MgNi6Si6 (P6/mmm)

The starting structure is Materials Project mp-1105064.

VASP relaxed the atoms and the lattice in PBE, with PBE PAW potentials (Mg, Si, Ni_pv), a 520 eV cutoff, Gaussian smearing of 0.1 eV and 6×6×4 k-points along the computed cell's own vectors. The spins are collinear and spin–orbit coupling is left out, so no moment has an orbital part. An atom's moment is the part within a sphere round it, so the atoms' moments needn't add up to the cell's.

Computing times, on virtual CPUs of a shared Intel Xeon server
Method | k-points | Work | Runs | Total CPU time
PBE (VASP) | 6×6×4 | 1 cell of 13 atoms, relaxed | 5 | 96 min
A total includes any relaxation, mostly from another method's geometry, and further runs for band edges, spin states, other properties or references, whose cells and meshes can differ.

A machine-learned potential finds that the relaxed structure, once disturbed, distorts and gains about 8 meV per atom or more. The PBE formation energy is against the pure elements, each relaxed by the same method, and has no fitted corrections. In a test on known compounds, such values lay typically 0.05 eV per atom from measured enthalpies, and over 0.18 in one case of ten. It doesn't show whether the crystal is stable against other compounds.

Property | Method and value
Net spin moment of the 13-atom cell | PBE gives 0.00 μB
Formation energy | PBE gives −0.425 eV/atom
Volume | PBE gives 12.22 Å³ per atom

In PBE the state given has no atom with a moment of 0.1 μB or more, and no gap or one of under 0.1 eV. Its spins started with sizes of 1.5 μB on Ni. The crystal was first relaxed from a start with parallel spins, and two other patterns of signs were then tried at that geometry. Both ended with much the same moments as the first. An order that wasn't tried may lie lower. The relaxation kept the symmetry of the atoms and their starting spins. Any distortions of under 0.02 Å were then averaged out. The crystal started in the space group Cmmm and ended in P6/mmm.

The crystal is hexagonal (P6/mmm). Its 13-atom cell in JSON:
{"lattice_angstrom": [[2.4468, -4.238, 0.0], [2.4468, 4.238, 0.0], [0.0, 0.0, 7.6599]], "species": ["Mg", "Si", "Si", "Si", "Si", "Si", "Si", "Ni", "Ni", "Ni", "Ni", "Ni", "Ni"], "fractional": [[0.5, 0.5, 0.0], [0.5, 0.5, 0.6536], [0.5, 0.5, 0.3464], [0.1667, 0.8333, 0.0], [0.8333, 0.1667, 0.0], [0.1667, 0.8333, 0.5], [0.8333, 0.1667, 0.5], [0.0, 0.0, 0.7493], [0.0, 0.5, 0.7493], [0.5, 0.0, 0.7493], [0.0, 0.0, 0.2507], [0.0, 0.5, 0.2507], [0.5, 0.0, 0.2507]]}

Spin moments in μB, in the same order of atoms:
PBE: 0.00 0.00 0.00 0.00 0.00 0.00 0.00 0.00 0.00 0.00 0.00 0.00 0.00